Relaxed structures: Co4GeSi3

In Co4GeSi3, one Co atom in 16 (next to 6 Co, 1 Ge and 6 Si) was replaced by Mn or Ni. All runs used one cell of 32 atoms, in which the atoms and the lattice relaxed.

Mn substituting for Co (next to 6 Co, 1 Ge and 6 Si) in Co4GeSi3 (R3), 1 in 16, spin-polarized, relaxed in PBE (GPAW):
{"group": "R3", "cell": {"a": 12.692, "c": 7.835}, "sites": [["Co", "9b", 0.0001, 0.5007, 0.6472], ["Co", "9b", 0.0463, 0.7036, 0.4509], ["Co", "9b", 0.0471, 0.206, 0.4533], ["Co", "9b", 0.1299, 0.0097, 0.1168], ["Co", "9b", 0.1563, 0.4517, 0.4491], ["Ge", "3a", 0, 0, 0.3413], ["Ge", "9b", 0.1661, 0.8322, 0.6782], ["Mn", "3a", 0, 0, 0.6411], ["Si", "9b", 0.0227, 0.8888, 0.8847], ["Si", "9b", 0.0234, 0.3886, 0.8856], ["Si", "9b", 0.0327, 0.8112, 0.2198], ["Si", "9b", 0.1885, 0.7212, 0.2202]]}

Ni substituting for Co (next to 6 Co, 1 Ge and 6 Si) in Co4GeSi3 (R3), 1 in 16, relaxed in PBE (GPAW):
{"group": "R3", "cell": {"a": 12.675, "c": 7.831}, "sites": [["Co", "9b", 0.0467, 0.2022, 0.4501], ["Co", "9b", 0.047, 0.7028, 0.449], ["Co", "9b", 0.1312, 0.011, 0.1171], ["Co", "9b", 0.1585, 0.4552, 0.4496], ["Co", "9b", 0.166, 0.3335, 0.9807], ["Ge", "3a", 0, 0, 0.343], ["Ge", "9b", 0.0008, 0.5002, 0.343], ["Ni", "3a", 0, 0, 0.6497], ["Si", "9b", 0.0216, 0.3874, 0.8865], ["Si", "9b", 0.0223, 0.886, 0.8899], ["Si", "9b", 0.0319, 0.8113, 0.2193], ["Si", "9b", 0.1875, 0.7217, 0.2172]]}
